Relaxed structures: RuIrCu

The outermost plane of Cu on both faces of a (101) film of RuIrCu was replaced by Ni, Rh or Ag. The film has 24 atoms in its cell. They relaxed, at the in-plane lattice that an earlier step gave it.

A (101) film of RuIrCu, about 10 Å thick, relaxed in PBEsol:
24
Lattice="11.1599 0 0 0 2.6831 0 0 0 22.5921" pbc="T T F"
Cu 4.07 0 6.69
Ru 9.617 1.342 6.675
Ir 7.545 0 7.354
Ir 2.03 1.342 7.456
Cu 5.45 1.342 8.195
Ru 11.102 0 8.292
Ru 8.899 1.342 9.115
Cu 3.522 0 9.154
Ir 6.83 0 9.998
Ir 1.415 1.342 10.012
Cu 4.741 1.342 10.833
Ru 10.462 0 10.864
Ru 8.305 1.342 11.728
Cu 2.866 0 11.759
Ir 6.192 0 12.58
Ir 0.777 1.342 12.595
Cu 4.085 1.342 13.438
Ru 9.868 0 13.477
Ru 7.665 1.342 14.3
Cu 2.157 0 14.397
Ir 5.577 0 15.137
Ir 0.062 1.342 15.238
Ru 9.15 0 15.917
Cu 3.537 1.342 15.903

A (101) film of RuIrCu, about 10 Å thick, with Ni for the outermost Cu, relaxed in PBEsol:
24
Lattice="11.1599 0 0 0 2.6831 0 0 0 22.2431" pbc="T T F"
Ru 9.573 1.342 6.49
Ni 4.038 0 6.585
Ir 7.512 0 7.195
Ir 2.085 1.342 7.293
Ru 11.079 0 8.086
Cu 5.433 1.342 8.055
Ru 8.902 1.342 8.942
Cu 3.525 0 9.019
Ir 6.833 0 9.835
Ir 1.389 1.342 9.808
Ru 10.467 0 10.67
Cu 4.759 1.342 10.692
Cu 2.848 0 11.551
Ru 8.3 1.342 11.573
Ir 6.218 0 12.435
Ir 0.774 1.342 12.408
Cu 4.082 1.342 13.224
Ru 9.865 0 13.301
Cu 2.174 0 14.188
Ru 7.687 1.342 14.158
Ir 5.522 0 14.95
Ir 0.095 1.342 15.048
Ni 3.569 1.342 15.658
Ru 9.194 0 15.754

A (101) film of RuIrCu, about 10 Å thick, with Rh for the outermost Cu, relaxed in PBEsol:
24
Lattice="11.1599 0 0 0 2.6831 0 0 0 22.2431" pbc="T T F"
Rh 4.145 0 6.498
Ru 9.491 1.342 6.473
Ir 7.437 0 7.197
Ir 2.09 1.342 7.267
Ru 11.041 0 8.038
Cu 5.431 1.342 8.192
Ru 8.88 1.342 8.924
Cu 3.496 0 9.03
Ir 1.356 1.342 9.762
Ir 6.851 0 9.887
Ru 10.449 0 10.628
Cu 4.769 1.342 10.727
Cu 2.838 0 11.516
Ru 8.318 1.342 11.615
Ir 0.756 1.342 12.356
Ir 6.251 0 12.481
Cu 4.111 1.342 13.213
Ru 9.887 0 13.319
Cu 2.176 0 14.051
Ru 7.726 1.342 14.205
Ir 5.517 0 14.976
Ir 0.17 1.342 15.046
Rh 3.462 1.342 15.745
Ru 9.276 0 15.77

A (101) film of RuIrCu, about 10 Å thick, with Ag for the outermost Cu, relaxed in PBEsol:
24
Lattice="11.1599 0 0 0 2.6831 0 0 0 22.2431" pbc="T T F"
Ag 4.212 0 6.236
Ru 9.629 1.342 6.501
Ir 7.548 0 7.164
Ir 1.975 1.342 7.251
Ru 11.098 0 8.136
Cu 5.469 1.342 8.073
Cu 3.499 0 8.923
Ru 8.896 1.342 8.926
Ir 6.838 0 9.833
Ir 1.429 1.342 9.849
Cu 4.724 1.342 10.63
Ru 10.456 0 10.689
Cu 2.883 0 11.613
Ru 8.31 1.342 11.554
Ir 6.178 0 12.394
Ir 0.769 1.342 12.41
Ru 9.871 0 13.317
Cu 4.108 1.342 13.32
Ru 7.668 1.342 14.107
Cu 2.138 0 14.17
Ir 5.632 0 14.992
Ir 0.059 1.342 15.079
Ru 9.138 0 15.743
Ag 3.395 1.342 16.007
